Relaxed structures: ScNbC2

Films of ScNbC2 with (11-20) faces were cut to different thicknesses. Each has the bulk's composition, and bare surfaces. Indices refer to the conventional cell of the ordered crystal (R-3m). On the cubic axes of the simpler crystal in which Sc and Nb aren't told apart, (11-20) is of the type {110}. The in-plane lattice was held at the bulk's, and all atoms relaxed.

The (11-20) surface of ScNbC2 (R-3m), 4.8 Å film, relaxed in PBE:
12
Lattice="5.6183 0.0003 0 -1.8257 5.2377 0 0 0 16.2027" pbc="T T F"
C 1.118 1.286 6.521
Sc -0.913 2.619 6.549
C 2.675 3.952 6.521
Nb 2.809 0 6.664
Sc 0 0 8.101
C 3.719 1.292 8.101
Nb 1.896 2.619 8.101
C 0.074 3.946 8.101
Nb 2.809 0 9.538
C 1.118 1.286 9.682
Sc -0.913 2.619 9.653
C 2.675 3.952 9.682

The (11-20) surface of ScNbC2 (R-3m), 6.4 Å film, relaxed in PBE:
16
Lattice="5.6183 0.0003 0 -1.8257 5.2377 0 0 0 17.804" pbc="T T F"
Sc -0.913 2.619 6.533
C 1.107 1.272 6.574
C 2.686 3.966 6.574
Nb 2.809 0 6.743
Nb 1.896 2.619 7.911
C 3.717 1.299 8.014
C 0.076 3.939 8.014
Sc 0 0 8.069
Sc -0.913 2.619 9.735
C 0.989 1.32 9.79
C 2.804 3.918 9.79
Nb 2.809 0 9.893
Nb 1.896 2.619 11.061
C 3.599 1.347 11.23
C 0.194 3.891 11.23
Sc 0 0 11.271

The (11-20) surface of ScNbC2 (R-3m), 8.0 Å film, relaxed in PBE:
20
Lattice="5.6183 0.0003 0 -1.8257 5.2377 0 0 0 19.4053" pbc="T T F"
C 1.127 1.276 6.519
Sc -0.913 2.619 6.531
C 2.666 3.962 6.519
Nb 2.809 0 6.712
Nb 1.896 2.619 8.046
Sc 0 0 8.087
C 3.71 1.286 8.058
C 0.083 3.952 8.058
Nb 2.809 0 9.703
C 1.011 1.334 9.703
Sc -0.913 2.619 9.703
C 2.781 3.904 9.703
Sc 0 0 11.318
C 3.71 1.286 11.347
C 0.083 3.952 11.347
Nb 1.896 2.619 11.359
Nb 2.809 0 12.693
C 1.127 1.276 12.887
Sc -0.913 2.619 12.875
C 2.666 3.962 12.887

The (11-20) surface of ScNbC2 (R-3m), 9.6 Å film, relaxed in PBE:
24
Lattice="5.6183 0.0003 0 -1.8257 5.2377 0 0 0 21.0066" pbc="T T F"
Sc -0.913 2.619 6.533
C 1.122 1.271 6.553
C 2.67 3.967 6.553
Nb 2.809 0 6.735
C 3.72 1.294 8.028
Nb 1.896 2.619 7.967
C 0.073 3.944 8.028
Sc 0 0 8.086
C 1.017 1.337 9.74
Sc -0.913 2.619 9.697
C 2.776 3.902 9.74
Nb 2.809 0 9.836
Nb 1.896 2.619 11.17
Sc 0 0 11.31
C 3.689 1.283 11.266
C 0.104 3.955 11.266
Sc -0.913 2.619 12.921
Nb 2.809 0 13.04
C 0.986 1.325 12.979
C 2.807 3.913 12.979
Nb 1.896 2.619 14.271
Sc 0 0 14.474
C 3.583 1.349 14.454
C 0.209 3.89 14.454
